Relaxed structures: Ru2GeSi

The amount of As in Ru2GeSi was varied, by putting it in place of one Si atom in cells of 32 and 16 atoms. In each cell the atoms and the lattice relaxed.

Ru2GeSi (P4/mmm), relaxed in r2SCAN (VASP):
{"group": "P4/mmm", "cell": {"a": 2.959, "c": 5.953}, "sites": [["Ge", "1c", 0.5, 0.5, 0], ["Ru", "2g", 0, 0, 0.2589], ["Si", "1d", 0.5, 0.5, 0.5]]}

Ru2GeSi (P4/mmm), relaxed in PBE (GPAW):
{"group": "P4/mmm", "cell": {"a": 2.984, "c": 5.999}, "sites": [["Ge", "1c", 0.5, 0.5, 0], ["Ru", "2g", 0, 0, 0.2591], ["Si", "1d", 0.5, 0.5, 0.5]]}

Ru2GeSi (P4/mmm), relaxed in LAK (VASP):
{"group": "P4/mmm", "cell": {"a": 2.987, "c": 6.012}, "sites": [["Ge", "1c", 0.5, 0.5, 0], ["Ru", "2g", 0, 0, 0.2595], ["Si", "1d", 0.5, 0.5, 0.5]]}

As substituting for Si in Ru2GeSi (P4/mmm), 12.5% As, relaxed in r2SCAN (VASP):
{"group": "I4/mmm", "cell": {"a": 8.398, "c": 11.935}, "sites": [["As", "2a", 0, 0, 0], ["Ge", "4d", 0, 0.5, 0.25], ["Ge", "4e", 0, 0, 0.2525], ["Ge", "8f", 0.25, 0.25, 0.25], ["Ru", "16n", 0, 0.2497, 0.3796], ["Ru", "16n", 0, 0.2529, 0.1215], ["Si", "2b", 0, 0, 0.5], ["Si", "4c", 0, 0.5, 0], ["Si", "8h", 0.2467, 0.2467, 0.5]]}

As substituting for Si in Ru2GeSi (P4/mmm), 12.5% As, relaxed in PBEsol (Quantum ESPRESSO):
{"group": "I4/mmm", "cell": {"a": 8.37, "c": 11.891}, "sites": [["As", "2a", 0, 0, 0], ["Ge", "4d", 0, 0.5, 0.25], ["Ge", "4e", 0, 0, 0.2521], ["Ge", "8f", 0.25, 0.25, 0.25], ["Ru", "16n", 0, 0.2498, 0.3794], ["Ru", "16n", 0, 0.2528, 0.1216], ["Si", "2b", 0, 0, 0.5], ["Si", "4c", 0, 0.5, 0], ["Si", "8h", 0.2471, 0.2471, 0.5]]}

As substituting for Si in Ru2GeSi (P4/mmm), 25% As, relaxed in r2SCAN (VASP):
{"group": "I4/mmm", "cell": {"a": 5.96, "c": 11.952}, "sites": [["As", "2b", 0, 0, 0.5], ["Ge", "4d", 0, 0.5, 0.25], ["Ge", "4e", 0, 0, 0.248], ["Ru", "16m", 0.2477, 0.2477, 0.1216], ["Si", "2a", 0, 0, 0], ["Si", "4c", 0, 0.5, 0]]}

As substituting for Si in Ru2GeSi (P4/mmm), 25% As, relaxed in PBEsol (Quantum ESPRESSO):
{"group": "I4/mmm", "cell": {"a": 5.939, "c": 11.909}, "sites": [["As", "2b", 0, 0, 0.5], ["Ge", "4d", 0, 0.5, 0.25], ["Ge", "4e", 0, 0, 0.2487], ["Ru", "16m", 0.2476, 0.2476, 0.1217], ["Si", "2a", 0, 0, 0], ["Si", "4c", 0, 0.5, 0]]}

As substituting for Si in Ru2GeSi (P4/mmm), 25% As, relaxed in PBE (GPAW):
{"group": "I4/mmm", "cell": {"a": 6.007, "c": 12.048}, "sites": [["As", "2b", 0, 0, 0.5], ["Ge", "4d", 0, 0.5, 0.25], ["Ge", "4e", 0, 0, 0.2487], ["Ru", "16m", 0.2475, 0.2475, 0.1215], ["Si", "2a", 0, 0, 0], ["Si", "4c", 0, 0.5, 0]]}

As substituting for Si in Ru2GeSi (P4/mmm), 25% As, relaxed in LAK (VASP):
{"group": "I4/mmm", "cell": {"a": 6.019, "c": 12.076}, "sites": [["As", "2b", 0, 0, 0.5], ["Ge", "4d", 0, 0.5, 0.25], ["Ge", "4e", 0, 0, 0.2474], ["Ru", "16m", 0.2477, 0.2477, 0.1213], ["Si", "2a", 0, 0, 0], ["Si", "4c", 0, 0.5, 0]]}
